Relaxed structures: YAgO2

In strained YAgO2, one Ag atom in 8 was replaced by Mg, Cd or Hg. All runs used one cell of 32 atoms, in which the atoms and the lattice normal to the strained plane relaxed.

YAgO2 (P63/mmc), under +1.2% of biaxial strain in the (0001) plane (on the ordered crystal's own axes), relaxed in PBE (VASP):
{"group": "P6_3/mmc", "cell": {"a": 3.574, "c": 12.367}, "sites": [["Ag", "2d", "1/3", "2/3", 0.75], ["O", "4f", "1/3", "2/3", 0.5827], ["Y", "2a", 0, 0, 0]]}

Mg substituting for Ag in YAgO2 (P63/mmc), under +1.2% of biaxial strain in the (0001) plane (on the ordered crystal's own axes), 1 in 8, spin-polarized, relaxed in PBE (VASP):
{"group": "P-6m2", "cell": {"a": 7.147, "c": 12.351}, "sites": [["Ag", "1f", "2/3", "1/3", 0.5], ["Ag", "3j", 0.5004, 0.0008, 0], ["Ag", "3k", 0.1629, 0.3258, 0.5], ["Mg", "1a", 0, 0, 0], ["O", "2g", 0, 0, 0.1573], ["O", "2i", "2/3", "1/3", 0.332], ["O", "6n", 0.0015, 0.5008, 0.1684], ["O", "6n", 0.1649, 0.3299, 0.3322], ["Y", "2h", "1/3", "2/3", 0.2513], ["Y", "6n", 0.3334, 0.1667, 0.2492]]}

Cd substituting for Ag in YAgO2 (P63/mmc), under +1.2% of biaxial strain in the (0001) plane (on the ordered crystal's own axes), 1 in 8, spin-polarized, relaxed in PBE (VASP):
{"group": "P-6m2", "cell": {"a": 7.147, "c": 12.484}, "sites": [["Ag", "1f", "2/3", "1/3", 0.5], ["Ag", "3j", 0.5037, 0.0074, 0], ["Ag", "3k", 0.1712, 0.3424, 0.5], ["Cd", "1a", 0, 0, 0], ["O", "2g", 0, 0, 0.1758], ["O", "2i", "2/3", "1/3", 0.335], ["O", "6n", 0.1689, 0.3379, 0.3338], ["O", "6n", 0.5016, 0.0033, 0.1677], ["Y", "2h", "1/3", "2/3", 0.2473], ["Y", "6n", 0.3342, 0.1671, 0.2541]]}

Hg substituting for Ag in YAgO2 (P63/mmc), under +1.2% of biaxial strain in the (0001) plane (on the ordered crystal's own axes), 1 in 8, spin-polarized, relaxed in PBE (VASP):
{"group": "P-6m2", "cell": {"a": 7.147, "c": 12.513}, "sites": [["Ag", "1f", "2/3", "1/3", 0.5], ["Ag", "3j", 0.5048, 0.0096, 0], ["Ag", "3k", 0.1736, 0.3473, 0.5], ["Hg", "1a", 0, 0, 0], ["O", "2g", 0, 0, 0.1817], ["O", "2i", "2/3", "1/3", 0.3358], ["O", "6n", 0.1702, 0.3403, 0.3342], ["O", "6n", 0.5023, 0.0047, 0.1674], ["Y", "2h", "1/3", "2/3", 0.2461], ["Y", "6n", 0.3348, 0.1674, 0.2552]]}
